Crystal record: GeHgSTe (P4/mmm)

GeHgSTe was modelled from PbSnSTe (Pmm2; itself made from PbS by substitution) by replacing Sn by Hg, then replacing Pb by Ge.

Method
The geometry is from PBEsol (VASP, 500 eV cutoff) under symmetry constraints. Values from r2SCAN+SOC (our DFT code), the machine-learned potential PET-MAD-S 1.6 and RPBE (GPAW) follow a separate relaxation.

Computing times, on virtual CPUs of a shared Intel Xeon (Granite Rapids) server
Method | k-points | One run
PBEsol (VASP) | 9×6×9 | not given
RPBE (GPAW) | 9×6×9 | 1.9 min on 2 CPUs
r2SCAN+SOC (our DFT code) | 9×6×9 | not given
PET-MAD-S 1.6 | n/a | under 1 s on 1 CPU
One run is the wall time to compute the 4-atom cell from scratch, at fixed geometry with those k-points, plus any analysis of its bands, orbitals and charges, which differs between methods.

A machine-learned potential finds that this structure, once disturbed, distorts and gains at least 143 meV per atom. The density of states is a broadened average over interpolated bands, and can be 20% or more from the value at the Fermi level itself. The formation energy's elemental references include the S8 molecule.

Structure
{"space_group": "P4/mmm (No. 123)", "abc_angstrom": [4.006, 4.006, 5.909], "angles": [90, 90, 90], "sites": [["S", "1b", 0, 0, 0.5], ["Hg", "1a", 0, 0, 0], ["Te", "1c", 0.5, 0.5, 0], ["Ge", "1d", 0.5, 0.5, 0.5]]}

Properties
Property | PBEsol | r2SCAN+SOC | PET-MAD-S 1.6 | RPBE
Formation energy (eV/atom) | −0.025 | 0.010 | −0.001 | n/a
Volume per atom (Å³) | 23.71 | 24.40 | 24.67 | 25.93
Bulk modulus (GPa) | 65 | n/a | 61 | n/a
Density of states at E_F (states/eV per atom) | 0.26 | 0.24 | n/a | 0.25
Shear modulus (GPa) | 27 | n/a | 30 | n/a
Highest phonon at Γ (cm⁻¹) | 160 | n/a | 159 | n/a

It has no band gap in PBEsol. Local-orbital PBEsol in the program SIESTA disagrees on the formation energy, giving −0.212 eV/atom.

Stability
At 0 K, PBEsol finds it unstable, with imaginary vibration at the zone centre (down to 191i cm⁻¹).